Magnetic moments of Lu3Fe6Ni2Ga (P63/mmc)

The starting structure is that of Lu3Ni8Al (P63/mmc), with the Ni on one of its sites replaced by Fe, and Al replaced by Ga.

VASP relaxed the atoms and the lattice in PBE, with PBE PAW potentials (Fe_pv, Ni_pv, Ga_d, Lu_3), a 520 eV cutoff, Gaussian smearing of 0.1 eV and 6×6×2 k-points along the computed cell's own vectors. The spins are collinear and spin–orbit coupling is left out, so no moment has an orbital part. An atom's moment is the part within a sphere round it, so the atoms' moments needn't add up to the cell's. In a test, such moments on V to Ni lay typically 0.2 to 0.4 μB from measured ordered moments.

Computing times, on virtual CPUs of a shared Intel Xeon server
Method | k-points | Work | Runs | Total CPU time
PBE (VASP) | 6×6×2 | 1 cell of 24 atoms, relaxed | 2 | 2.8 h
A total includes any relaxation, mostly from another method's geometry, and further runs for band edges, spin states, other properties or references, whose cells and meshes can differ.

The PBE formation energy is against the pure elements, each relaxed by the same method, and has no fitted corrections. In a test on known compounds, such values lay typically 0.05 eV per atom from measured enthalpies, and over 0.18 in one case of ten. It doesn't show whether the crystal is stable against other compounds.

The crystal is hexagonal, P63/mmc (No. 194), with a = 4.986 Å, c = 16.427 Å. These and the sites are of the conventional cell, and the computed one has 24 atoms.

Element | Site | Position | Spin moment in PBE (μB)
Fe | 12k | 0.1667, 0.3335, 0.1256 | 2.08
Ni | 2b | 0, 0, 1/4 | 0.44
Ni | 2a | 0, 0, 0 | 0.48
Ga | 2c | 1/3, 2/3, 1/4 | −0.09
Lu | 4f | 2/3, 1/3, 0.0385 | −0.34
Lu | 2d | 2/3, 1/3, 1/4 | −0.33

Net spin moment of the 24-atom cell: PBE gives 23.86 μB
Formation energy: PBE gives −0.235 eV/atom
Volume: PBE gives 14.74 Å³ per atom

In PBE the state given has parallel spins, and no gap or one of under 0.1 eV. Its spins started with sizes of 3 μB on Fe and 1.5 μB on Ni. The crystal was relaxed from a start with parallel spins. No other order was tried, so the true one is left open. The relaxation kept the symmetry of the atoms and their starting spins. Any distortions of under 0.02 Å were then averaged out.